Relaxed structures: Y3GaSe2

Hydrostatic pressure was applied to Y3GaSe2. The atoms and the lattice relaxed at each pressure.

Y3GaSe2 (Immm), relaxed in PBEsol (GPAW):
{"group": "Immm", "cell": {"a": 3.944, "b": 5.737, "c": 12.488}, "sites": [["Ga", "2d", 0, 0.5, 0], ["Se", "4j", 0, 0.5, 0.3323], ["Y", "2a", 0, 0, 0], ["Y", "4i", 0, 0, 0.3326]]}

Y3GaSe2 (Immm), at 1.5 GPa, relaxed in r2SCAN (VASP):
{"group": "Immm", "cell": {"a": 3.985, "b": 5.782, "c": 12.582}, "sites": [["Ga", "2d", 0, 0.5, 0], ["Se", "4j", 0, 0.5, 0.3309], ["Y", "2a", 0, 0, 0], ["Y", "4i", 0, 0, 0.3361]]}

Y3GaSe2 (Immm), at 1.5 GPa, relaxed in PBEsol (GPAW):
{"group": "Immm", "cell": {"a": 3.918, "b": 5.7, "c": 12.418}, "sites": [["Ga", "2d", 0, 0.5, 0], ["Se", "4j", 0, 0.5, 0.3324], ["Y", "2a", 0, 0, 0], ["Y", "4i", 0, 0, 0.3324]]}

Y3GaSe2 (Immm), at 3 GPa, relaxed in r2SCAN (VASP):
{"group": "Immm", "cell": {"a": 3.958, "b": 5.748, "c": 12.512}, "sites": [["Ga", "2d", 0, 0.5, 0], ["Se", "4j", 0, 0.5, 0.3311], ["Y", "2a", 0, 0, 0], ["Y", "4i", 0, 0, 0.3356]]}

Y3GaSe2 (Immm), at 3 GPa, relaxed in PBEsol (GPAW):
{"group": "Immm", "cell": {"a": 3.893, "b": 5.667, "c": 12.351}, "sites": [["Ga", "2d", 0, 0.5, 0], ["Se", "4j", 0, 0.5, 0.3326], ["Y", "2a", 0, 0, 0], ["Y", "4i", 0, 0, 0.3321]]}

Y3GaSe2 (Immm), at 6 GPa, relaxed in r2SCAN (VASP):
{"group": "Immm", "cell": {"a": 3.91, "b": 5.686, "c": 12.388}, "sites": [["Ga", "2d", 0, 0.5, 0], ["Se", "4j", 0, 0.5, 0.3314], ["Y", "2a", 0, 0, 0], ["Y", "4i", 0, 0, 0.335]]}

Y3GaSe2 (Immm), at 6 GPa, relaxed in PBEsol (GPAW):
{"group": "Immm", "cell": {"a": 3.848, "b": 5.608, "c": 12.233}, "sites": [["Ga", "2d", 0, 0.5, 0], ["Se", "4j", 0, 0.5, 0.3328], ["Y", "2a", 0, 0, 0], ["Y", "4i", 0, 0, 0.3318]]}
